Tetragonal Ca3ZnAu2 from first principles

Ca3ZnAu2 was built from Ca3PdAu2 (P4/mmm) by replacing Pd by Zn.

The DFT code relaxed the cell in r2SCAN, with the DFT code's soft PAW datasets, plane waves to 500 eV, Gaussian smearing of 0.1 eV. A copy was also relaxed with the hybrid HSE06.

Computing times, on virtual CPUs of a shared AMD EPYC server
Method | k-points | One run
r2SCAN | 11×11×4 | 49 s on 1 CPU
r2SCAN+SOC | 11×11×4 | 62 s on 2 CPUs
HSE06 | 9×9×3 | 41 s on 4 CPUs
One run is the wall time to compute the 6-atom cell from scratch, at fixed geometry with those k-points, plus any analysis of its bands, orbitals and charges, which differs between methods.

The plasma energy is the unscreened one, from the bands' slopes on the Fermi surface, which was sampled on a fine grid of its own, and not on the k-mesh. It is not the plasmon's energy, which is shifted by transitions between bands. Among metals that have been measured, Drude fits to optical data mostly come within 10% of such values for simple and noble metals. They are up to about 40% lower for transition metals and their compounds, and lower still for strongly correlated ones. The mean over directions is a root mean square. Spin-orbit coupling can matter with Au: in tests on metals with 5d elements, it lowered the plasma energy by 5% typically and 17% at most. The resistivity is only the part that phonons cause in a perfect, ordered crystal, by the Boltzmann equation with harmonic phonons and no thermal expansion. In tests, half of 74 compounds measured 1.1 to 2 times r2SCAN's value, or 1.2 to 2.1 times PBEsol's, in part from their defects. A quarter measured more, carbides often several times as much, and a few about a third less than was computed. Spin-orbit coupling is left out, and can matter with Au: in tests with Ta, W, Re, Ir and Pt, leaving it out put the resistivity 4 to 36% low. The mean over directions is the inverse of the mean conductivity, and is near a polycrystal's value. HSE06 tends to make a metal's bands too wide and its moments too large, so a GGA is often nearer to measurement.

The crystal is tetragonal, P4/mmm (No. 123), with a = 3.607 Å, c = 10.934 Å. Its sites are Ca 1a (0, 0, 0), 2g (0, 0, 0.3276); Zn 1d (1/2, 1/2, 1/2); Au 2h (1/2, 1/2, 0.1673).

Property | Method and value
Formation energy (eV/atom) | r2SCAN gives −0.615, HSE06 gives −0.531
Volume per atom (Å³) | r2SCAN gives 23.71, HSE06 gives 24.69
Resistivity from phonons at 300 K (mean over directions), in μΩ cm | r2SCAN gives 15.0
Drude plasma energy (mean over directions), in eV | r2SCAN gives 6.28

It has no band gap in r2SCAN. It has none in HSE06 either.

At 0 K, r2SCAN finds no imaginary vibration in a supercell of 192 atoms.